Crystal record: BaPdAgSnGe (Imm2)

This crystal was modelled from BaAuAgGe2 (I-4m2) by replacing 50% of the Ge by Sn in an ordered pattern, then replacing Au by Pd.

The geometry is from PBEsol (our DFT code, 420 eV cutoff) under symmetry constraints. Values from the hybrid HSE06 (our DFT code), the machine-learned potential PET-OMAD-S and MS-PBEl (VASP) follow a separate relaxation.

Computing times, on virtual CPUs of a shared AMD EPYC server
Method | k-points | One run
PBEsol (our DFT code) | 9×9×12 | 3.1 min on 1 CPU
MS-PBEl (VASP) | 9×9×12 | not given
r2SCAN (our DFT code) | 9×9×12 | 2.6 min on 1 CPU
HSEsol (our DFT code) | 7×7×10 | 75 s on 8 CPUs
HSE06 (our DFT code) | 7×7×10 | 76 s on 8 CPUs
PET-OMAD-S | n/a | under 1 s on 1 CPU
One run is the wall time to compute the 5-atom cell from scratch, at fixed geometry with those k-points, plus any analysis of its bands, orbitals and charges, which differs between methods.

HSE06 tends to make a metal's bands too wide and its moments too large, so a GGA is often nearer to measurement. MS-PBEl is a meta-GGA “made simple”, meant for molecules on metals. The density of states is a broadened average over interpolated bands, and can be 20% or more from the value at the Fermi level itself.

data_BaPdAgSnGe
_symmetry_space_group_name_H-M 'Imm2'
_symmetry_Int_Tables_number 44
_cell_length_a 4.658
_cell_length_b 4.664
_cell_length_c 10.661
_cell_angle_alpha 90
_cell_angle_beta 90
_cell_angle_gamma 90
loop_
_atom_site_label
_atom_site_fract_x
_atom_site_fract_y
_atom_site_fract_z
Sn1 0 0 0.6247
Ge1 0 0 0.3632
Ag1 0.5 0 0.2569
Ba1 0 0 0.9972
Pd1 0 0.5 0.2581

Property | Method and value
Formation energy (eV/atom) | PBEsol gives −0.529, HSE06 gives −0.544, PET-OMAD-S gives −0.516, MS-PBEl gives −0.544
Volume per atom (Å³) | PBEsol gives 23.16, HSE06 gives 23.98, PET-OMAD-S gives 23.18, MS-PBEl gives 23.86
Density of states at E_F (states/eV per atom) | PBEsol gives 0.54, HSE06 gives 0.42, MS-PBEl gives 0.53
Highest phonon at Γ (cm⁻¹) | PBEsol gives 191, HSE06 gives 183, PET-OMAD-S gives 189

It has no band gap in PBEsol. It has none in HSEsol or HSE06 either.

At 0 K, PBEsol finds it unstable, with imaginary vibration at the zone centre (down to 27i cm⁻¹).